Crystal record: Mn2RhC2 (Cmcm)

The starting structure is that of Cr2IrB2 (Cmcm), with Cr replaced by Mn, B replaced by C, and Ir replaced by Rh.

VASP relaxed the atoms and the lattice in PBE, with PBE PAW potentials (C, Mn_pv, Rh_pv), a 520 eV cutoff, Gaussian smearing of 0.1 eV and 10×10×2 k-points along the computed cell's own vectors. The spins are collinear and spin–orbit coupling is left out, so no moment has an orbital part. An atom's moment is the part within a sphere round it, so the atoms' moments needn't add up to the cell's. In a test, such moments on V to Ni lay typically 0.2 to 0.4 μB from measured ordered moments. In a test, a search of spin orders like the one below ended with antiparallel spins for three in four known antiferromagnets, and with parallel ones for seven in eight ferromagnets.

Computing times, on virtual CPUs of a shared Intel Xeon server
Method | k-points | Work | Runs | Total CPU time
PBE (VASP) | 10×10×2 | 1 cell of 20 atoms, relaxed | 8 | 40 h
A total includes any relaxation, mostly from another method's geometry, and further runs for band edges, spin states, other properties or references, whose cells and meshes can differ.

The PBE formation energy is against the pure elements, each relaxed by the same method, and has no fitted corrections. In a test on known compounds, such values lay typically 0.05 eV per atom from measured enthalpies, and over 0.18 in one case of ten.

The crystal is orthorhombic, Cmcm (No. 63), with a = 2.843 Å, b = 9.859 Å, c = 14.111 Å. These and the sites are of the conventional cell, and the computed one has 20 atoms.

Element | Site | Position | Spin moment in PBE (μB)
C | 8f | 0, 0.2151, 0.1172 | −0.06
C | 8f | 0, 0.3496, 0.1609 | −0.07
Mn | 8f | 0, 0.1649, 0.5497 | 2.53
Mn | 4c | 0, 0.0663, 3/4 | 1.82
Mn | 4c | 0, 0.6883, 1/4 | 3.32
Rh | 8f | 0, 0.5590, 0.0951 | 0.28

Property | Method and value
Net spin moment of the 20-atom cell | PBE gives 21.20 μB
Formation energy | PBE gives 0.380 eV/atom
Volume | PBE gives 9.89 Å³ per atom

In PBE the state given has parallel spins, and no gap or one of under 0.1 eV. Its spins started with sizes of 4 μB on Mn. The crystal was first relaxed from a start with parallel spins, and two other patterns of signs were then tried at that geometry. The first state is the one given. The nearest other had antiparallel spins that cancel, and lay within 1 meV per atom of Mn of it, above or below. So small a difference leaves the true order open. The relaxation kept the symmetry of the atoms and their starting spins. Any distortions of under 0.02 Å were then averaged out.

As the formation energy is positive, the crystal is unstable against its elements in this method.